Relaxed structures: Pb2Sn6Se7S

In Pb2Sn6Se7S, every Sn atom was replaced by Mg or Cd. Each began in the structure of Pb2Sn6Se7S, and the atoms and the lattice relaxed within its symmetry.

Pb2Sn6Se7S (Cm), relaxed in HSE06 (VASP):
{"group": "Cm", "cell": {"a": 12.871, "b": 8.483, "c": 8.721, "beta": 111.11}, "sites": [["Pb", "2a", 0.0055, 0.5, 0.0351], ["Pb", "2a", 0.006, 0, 0.0367], ["S", "2a", 0.2257, 0.5, 0.6242], ["Se", "2a", 0.2367, 0, 0.6405], ["Se", "2a", 0.2399, 0.5, 0.1419], ["Se", "2a", 0.2415, 0, 0.1373], ["Se", "4b", 0.0307, 0.2485, 0.2868], ["Se", "4b", 0.0316, 0.2516, 0.7761], ["Sn", "2a", 0.0106, 0.5, 0.5353], ["Sn", "2a", 0.0117, 0, 0.536], ["Sn", "4b", 0.2529, 0.2483, 0.9326], ["Sn", "4b", 0.2539, 0.2606, 0.4383]]}

Pb2Sn6Se7S (Cm), relaxed in PBEsol (GPAW):
{"group": "Cm", "cell": {"a": 12.396, "b": 8.416, "c": 8.472, "beta": 111.19}, "sites": [["Pb", "2a", 0.499, 0.5, 0.0214], ["Pb", "2a", 0.4999, 0, 0.0215], ["S", "2a", 0.2336, 0.5, 0.6393], ["Se", "2a", 0.2429, 0, 0.6525], ["Se", "2a", 0.2457, 0.5, 0.154], ["Se", "2a", 0.2462, 0, 0.1499], ["Se", "4b", 0.0237, 0.2511, 0.7786], ["Se", "4b", 0.0274, 0.2486, 0.292], ["Sn", "2a", 0.0062, 0, 0.5211], ["Sn", "2a", 0.0064, 0.5, 0.5219], ["Sn", "4b", 0.2553, 0.248, 0.9282], ["Sn", "4b", 0.2615, 0.261, 0.4376]]}

Pb2Sn6Se7S (Cm), relaxed in r2SCAN (VASP):
{"group": "Cm", "cell": {"a": 12.92, "b": 8.487, "c": 8.788, "beta": 110.96}, "sites": [["Pb", "2a", 0.0048, 0.5, 0.0392], ["Pb", "2a", 0.0057, 0, 0.0401], ["S", "2a", 0.2262, 0.5, 0.6224], ["Se", "2a", 0.2366, 0, 0.6377], ["Se", "2a", 0.2394, 0.5, 0.1385], ["Se", "2a", 0.2411, 0, 0.1346], ["Se", "4b", 0.0306, 0.2489, 0.2859], ["Se", "4b", 0.0321, 0.2514, 0.775], ["Sn", "2a", 0.0118, 0.5, 0.5393], ["Sn", "2a", 0.012, 0, 0.5411], ["Sn", "4b", 0.2529, 0.249, 0.9324], ["Sn", "4b", 0.2533, 0.2598, 0.4376]]}

Pb2Mg6Se7S (started in Cm), relaxed in PBEsol (GPAW) (doubtful: it relaxed to a cell whose proportions differ from the given one's by over 8%):
{"group": "Imm2", "cell": {"a": 7.918, "b": 7.984, "c": 11.195}, "sites": [["Mg", "2a", 0, 0, 0.993], ["Mg", "2b", 0, 0.5, 0.4859], ["Mg", "8e", 0.2461, 0.254, 0.2438], ["Pb", "2a", 0, 0, 0.4931], ["Pb", "2b", 0, 0.5, 0.9924], ["S", "2b", 0, 0.5, 0.2544], ["Se", "2a", 0, 0, 0.2317], ["Se", "2a", 0, 0, 0.7543], ["Se", "2b", 0, 0.5, 0.7318], ["Se", "8e", 0.2497, 0.2731, 0.4931]]}

Pb2Mg6Se7S (Cm), relaxed in r2SCAN (VASP):
{"group": "Cm", "cell": {"a": 13.838, "b": 7.959, "c": 8.038, "beta": 125.51}, "sites": [["Mg", "2a", 0.4861, 0, 0.5212], ["Mg", "2a", 0.493, 0.5, 0.5281], ["Mg", "4b", 0.2439, 0.2464, 0.0327], ["Mg", "4b", 0.2439, 0.2462, 0.5251], ["Pb", "2a", 0.4925, 0.5, 0.0276], ["Pb", "2a", 0.493, 0, 0.0281], ["S", "2a", 0.2551, 0, 0.2903], ["Se", "2a", 0.2313, 0, 0.7664], ["Se", "2a", 0.2319, 0.5, 0.767], ["Se", "2a", 0.2545, 0.5, 0.2895], ["Se", "4b", 0.4928, 0.2497, 0.754], ["Se", "4b", 0.4929, 0.2497, 0.3019]]}

Pb2Cd6Se7S (Cm), unstable to distortion according to a learned potential, relaxed in PBEsol (GPAW):
{"group": "Cm", "cell": {"a": 13.982, "b": 8.101, "c": 8.151, "beta": 125.58}, "sites": [["Cd", "2a", 0.4858, 0, 0.52], ["Cd", "2a", 0.4929, 0.5, 0.5254], ["Cd", "4b", 0.243, 0.244, 0.0337], ["Cd", "4b", 0.2435, 0.2559, 0.5348], ["Pb", "2a", 0.4929, 0, 0.0252], ["Pb", "2a", 0.497, 0.5, 0.032], ["S", "2a", 0.2515, 0, 0.258], ["Se", "2a", 0.2339, 0, 0.7662], ["Se", "2a", 0.2339, 0.5, 0.7936], ["Se", "2a", 0.2518, 0.5, 0.2856], ["Se", "4b", 0.0028, 0.2511, 0.3023], ["Se", "4b", 0.483, 0.2497, 0.7487]]}

Pb2Cd6Se7S (Cm), unstable to distortion according to a learned potential, relaxed in r2SCAN (VASP):
{"group": "Cm", "cell": {"a": 14.186, "b": 8.192, "c": 8.299, "beta": 125.52}, "sites": [["Cd", "2a", 0.4851, 0, 0.5194], ["Cd", "2a", 0.4927, 0.5, 0.5253], ["Cd", "4b", 0.2434, 0.2589, 0.539], ["Cd", "4b", 0.2436, 0.2444, 0.0343], ["Pb", "2a", 0.4929, 0, 0.0246], ["Pb", "2a", 0.499, 0.5, 0.0341], ["S", "2a", 0.2512, 0, 0.2512], ["Se", "2a", 0.2337, 0, 0.7733], ["Se", "2a", 0.2343, 0.5, 0.7966], ["Se", "2a", 0.2515, 0.5, 0.2771], ["Se", "4b", 0.0082, 0.2509, 0.3066], ["Se", "4b", 0.4768, 0.2496, 0.7421]]}

Pb2Cd6Se7S (Cm), held on the lattice of Pb2Sn6Se7S, relaxed in HSE06 (VASP):
{"group": "Cm", "cell": {"a": 12.875, "b": 8.484, "c": 8.723, "beta": 111.13}, "sites": [["Cd", "2a", 0.0341, 0.5, 0.5386], ["Cd", "2a", 0.0353, 0, 0.5312], ["Cd", "4b", 0.2094, 0.2449, 0.9039], ["Cd", "4b", 0.2633, 0.2582, 0.5144], ["Pb", "2a", 0.0163, 0, 0.0531], ["Pb", "2a", 0.0168, 0.5, 0.0547], ["S", "2a", 0.2437, 0.5, 0.6799], ["Se", "2a", 0.2443, 0.5, 0.0966], ["Se", "2a", 0.245, 0, 0.114], ["Se", "2a", 0.2536, 0, 0.6992], ["Se", "4b", 0.0571, 0.2492, 0.295], ["Se", "4b", 0.4834, 0.2525, 0.6804]]}

Pb2Cd6Se7S (Cm), held on the lattice of Pb2Sn6Se7S, relaxed in PBEsol (GPAW):
{"group": "Cm", "cell": {"a": 12.392, "b": 8.418, "c": 8.471, "beta": 111.17}, "sites": [["Cd", "2a", 0.0254, 0.5, 0.5246], ["Cd", "2a", 0.0285, 0, 0.5205], ["Cd", "4b", 0.2207, 0.2475, 0.911], ["Cd", "4b", 0.2616, 0.2601, 0.5067], ["Pb", "2a", 0.0095, 0.5, 0.0358], ["Pb", "2a", 0.0101, 0, 0.032], ["S", "2a", 0.2431, 0.5, 0.6865], ["Se", "2a", 0.2548, 0, 0.7018], ["Se", "2a", 0.2563, 0.5, 0.117], ["Se", "2a", 0.2565, 0, 0.1303], ["Se", "4b", 0.0475, 0.2496, 0.2922], ["Se", "4b", 0.486, 0.2528, 0.6932]]}

Pb2Cd6Se7S (Cm), held on the lattice of Pb2Sn6Se7S, relaxed in r2SCAN (VASP):
{"group": "Cm", "cell": {"a": 12.919, "b": 8.488, "c": 8.787, "beta": 110.97}, "sites": [["Cd", "2a", 0.0324, 0.5, 0.5372], ["Cd", "2a", 0.0339, 0, 0.53], ["Cd", "4b", 0.2107, 0.2464, 0.9012], ["Cd", "4b", 0.2638, 0.2585, 0.5148], ["Pb", "2a", 0.0173, 0.5, 0.0562], ["Pb", "2a", 0.0183, 0, 0.0551], ["S", "2a", 0.2419, 0.5, 0.6814], ["Se", "2a", 0.2446, 0.5, 0.0977], ["Se", "2a", 0.2461, 0, 0.1124], ["Se", "2a", 0.2519, 0, 0.6975], ["Se", "4b", 0.0575, 0.2497, 0.2971], ["Se", "4b", 0.4827, 0.2528, 0.6806]]}
